Relaxed structures: Cd6SSe3Te2

One point defect at a time was put into Cd6SSe3Te2: Te vacancy (site 2 of 2); F interstitial. The perfect cell has 24 atoms. Its lattice was held, and the atoms relaxed.

Cd6SSe3Te2 (Cm), relaxed in r2SCAN:
{"group": "Cm", "cell": {"a": 22.852, "b": 4.414, "c": 7.198, "beta": 90.03}, "sites": [["Cd", "2a", 0.0491, 0.5, 0.5229], ["Cd", "2a", 0.1015, 0, 0.9802], ["Cd", "2a", 0.2272, 0, 0.4814], ["Cd", "2a", 0.2848, 0.5, 0.0045], ["Cd", "2a", 0.3905, 0.5, 0.507], ["Cd", "2a", 0.4471, 0, 0.0061], ["S", "2a", 0.0516, 0.5, 0.8776], ["Se", "2a", 0.2824, 0.5, 0.3732], ["Se", "2a", 0.3943, 0.5, 0.8787], ["Se", "2a", 0.442, 0, 0.3784], ["Te", "2a", 0.1084, 0, 0.3728], ["Te", "2a", 0.2212, 0, 0.8724]]}

Cd6SSe3Te2 (Cm), relaxed in PBEsol:
{"group": "Cm", "cell": {"a": 22.642, "b": 4.371, "c": 7.132, "beta": 90.04}, "sites": [["Cd", "2a", 0.0493, 0.5, 0.5232], ["Cd", "2a", 0.1013, 0, 0.9806], ["Cd", "2a", 0.2272, 0, 0.4816], ["Cd", "2a", 0.2845, 0.5, 0.0042], ["Cd", "2a", 0.3906, 0.5, 0.5069], ["Cd", "2a", 0.4471, 0, 0.0058], ["S", "2a", 0.0516, 0.5, 0.8777], ["Se", "2a", 0.2824, 0.5, 0.373], ["Se", "2a", 0.394, 0.5, 0.8787], ["Se", "2a", 0.4423, 0, 0.3782], ["Te", "2a", 0.1086, 0, 0.3728], ["Te", "2a", 0.2209, 0, 0.8723]]}

A neutral Te vacancy (site 2 of 2) in Cd6SSe3Te2 (Cm), 24-atom cell, relaxed in r2SCAN:
23
Lattice="0.002 -4.4144 7.1977 -0.002 -4.4144 -7.1977 11.4259 2.2072 0.0032" pbc="T T T"
Se 5.016 -4.473 -4.488
Cd 2.48 -4.447 -3.603
Cd 10.102 -3.632 -3.545
Cd 5.796 -2.182 -3.538
Cd 10.141 -0.815 -3.54
Se 2.475 -4.419 -0.892
S 10.303 -4.322 -0.901
Te 6.496 -2.205 -0.852
S 10.296 -0.094 -0.911
Te 6.45 -6.612 -0.773
Cd 1.25 -2.21 0.039
Cd 4.946 -0.021 0.034
Cd 1.254 -6.625 0.065
Cd 4.943 -4.38 0.06
Cd 9.227 -2.207 0.146
Se 1.248 -6.659 2.735
Se 4.927 -4.33 2.735
Se 1.203 -2.181 2.711
Te 9.134 -2.202 2.976
Cd 2.346 -4.395 3.617
Cd 6.389 -2.219 3.569
Se 2.461 -4.416 6.309
Cd 9.285 -2.207 6.27

A neutral Te vacancy (site 2 of 2) in Cd6SSe3Te2 (Cm), 24-atom cell, relaxed in PBEsol:
23
Lattice="0.0024 -4.3709 7.1319 -0.0024 -4.3709 -7.1319 11.3208 2.1855 0.0039" pbc="T T T"
Se 4.969 -4.425 -4.453
Cd 2.456 -4.396 -3.576
Cd 9.996 -3.617 -3.502
Cd 5.771 -2.161 -3.503
Cd 10.037 -0.808 -3.492
Se 2.45 -4.375 -0.889
S 10.205 -4.277 -0.893
S 10.2 -0.098 -0.902
Te 6.381 -6.545 -0.788
Te 6.449 -2.182 -0.829
Cd 1.239 -2.189 0.043
Cd 4.901 -0.02 0.027
Cd 1.242 -6.56 0.064
Cd 4.898 -4.336 0.053
Cd 9.147 -2.186 0.158
Se 1.214 -6.59 2.71
Se 4.888 -4.285 2.704
Se 1.18 -2.159 2.69
Te 9.071 -2.177 2.969
Cd 6.337 -2.191 3.52
Cd 2.334 -4.355 3.579
Se 2.438 -4.373 6.247
Cd 9.188 -2.187 6.221

A neutral F interstitial in Cd6SSe3Te2 (Cm), 24-atom cell, relaxed in r2SCAN:
25
Lattice="0.002 -4.4144 7.1977 -0.002 -4.4144 -7.1977 11.4259 2.2072 0.0032" pbc="T T T"
Se 4.977 -4.312 -4.615
Te 8.91 -2.118 -4.626
Cd 6.205 -2.111 -3.763
Cd 2.509 -4.319 -3.659
Cd 10.288 -4.381 -3.585
S 10.149 -4.397 -1.059
S 10.167 0.158 -1.063
Se 2.58 -4.319 -1.028
Te 6.433 -2.068 -0.95
Te 6.274 -6.569 -0.921
Cd 9.048 -6.543 -0.271
Cd 9.305 -2.113 -0.176
Cd 4.717 0.027 -0.075
Cd 1.063 -6.287 0.004
Cd 4.965 -4.258 0.036
Cd 1.065 -2.364 0.018
F 11.416 -2.121 0.702
Te 8.768 -2.127 2.623
Se 1.322 -6.546 2.677
Se 4.875 -4.341 2.687
Se 1.328 -2.109 2.693
Cd 6.098 -2.125 3.474
Cd 10.296 -4.278 3.613
Cd 2.382 -4.336 3.726
Se 2.218 -4.334 6.376

A neutral F interstitial in Cd6SSe3Te2 (Cm), 24-atom cell, relaxed in PBEsol:
25
Lattice="0.0024 -4.3709 7.1319 -0.0024 -4.3709 -7.1319 11.3208 2.1855 0.0039" pbc="T T T"
Se 4.93 -4.269 -4.572
Te 8.824 -2.096 -4.584
Cd 6.149 -2.088 -3.728
Cd 2.485 -4.277 -3.617
Cd 10.185 -4.336 -3.552
S 10.057 -4.352 -1.047
Se 2.549 -4.278 -1.008
S 10.075 0.153 -1.049
Te 6.221 -6.504 -0.911
Te 6.378 -2.045 -0.942
Cd 8.964 -6.479 -0.267
Cd 9.204 -2.093 -0.182
Cd 4.684 0.029 -0.076
Cd 1.059 -6.245 -0.003
Cd 4.925 -4.215 0.03
Cd 1.061 -2.325 0.011
F 11.307 -2.101 0.732
Se 1.307 -6.484 2.648
Te 8.691 -2.106 2.591
Se 4.83 -4.296 2.66
Se 1.311 -2.086 2.663
Cd 6.05 -2.103 3.443
Cd 10.195 -4.237 3.581
Cd 2.359 -4.292 3.683
Se 2.202 -4.292 6.313
